Crystal record: Mg2Zr2CoPdIn2 (P-4m2)

This crystal was derived from MgZrPdZn (F-43m) by replacing Zn by In, then replacing 50% of the Pd by Au in an ordered pattern, then replacing Au by Co.

VASP relaxed the cell in r2SCAN, with PBE PAW potentials (Mg, Co, Zr_sv, Pd, In_d), a 450 eV cutoff, Gaussian smearing of 0.1 eV. A copy was also relaxed with PBEsol (VASP) and the machine-learned potential SevenNet-l3i5.

Computing times, on virtual CPUs of a shared AMD EPYC server
Method | k-points | One run
r2SCAN (VASP) | 8×8×6 | 2.4 min on 4 CPUs
PBEsol (VASP) | 8×8×6 | 77 s on 2 CPUs
SevenNet-l3i5 | n/a | under 1 s on 1 CPU
One run is the wall time to compute the 8-atom cell from scratch, at fixed geometry with those k-points, plus any analysis of its bands, orbitals and charges, which differs between methods.

The properties listed below are for a state with no moment on Co. Optical values are for the mean permittivity over polarisations, from direct transitions, broadened by 0.1 eV or more, and lack excitons, local fields and phonons. They have a k-mesh of their own (12×12×10), which can leave them a few per cent off. Free electrons have Gaussian fillings of 0.2 eV here, and an assumed damping of 0.1 eV. In tests on known metals, the reflectance of orange or red light was typically 5 points off, but up to 30 in coloured ones such as copper and gold. In tests on known crystals, the index and extinction at 193 nm were typically 0.1 off, and at times 0.6. The density of states is a broadened average over interpolated bands, and can be 20% or more from the value at the Fermi level itself.

Formation energy (eV/atom): r2SCAN gives −0.257, PBEsol gives −0.269, SevenNet-l3i5 gives −0.231
Volume per atom (Å³): r2SCAN gives 18.57, PBEsol gives 18.19, SevenNet-l3i5 gives 19.04
Reflectance at 589 nm (%): r2SCAN gives 51.5, PBEsol gives 52.4
Refractive index at 589 nm: r2SCAN gives 3.11, PBEsol gives 3.14
Extinction coefficient at 193 nm: r2SCAN gives 2.28, PBEsol gives 2.34
Density of states at E_F (states/eV per atom): r2SCAN gives 0.39, PBEsol gives 0.39

It has no band gap in r2SCAN, and the states at the Fermi level are mainly Co d and Zr d.

At 0 K, SevenNet-l3i5 finds it unstable, with imaginary vibration at the zone centre (down to 31i cm⁻¹).

The crystal is tetragonal (P-4m2). Its primitive cell in POSCAR format:
Mg2Zr2CoPdIn2
1.0
3.3233 0 3.3233
-3.3233 0 3.3233
0 -6.7254 0
Mg In Zr Co Pd
2 2 2 1 1
Direct
0 0 0.0015
0.5 0.5 0.4985
0.5 0 0.75
0 0.5 0.25
0 0 0.489
0.5 0.5 0.011
0.5 0 0.25
0 0.5 0.75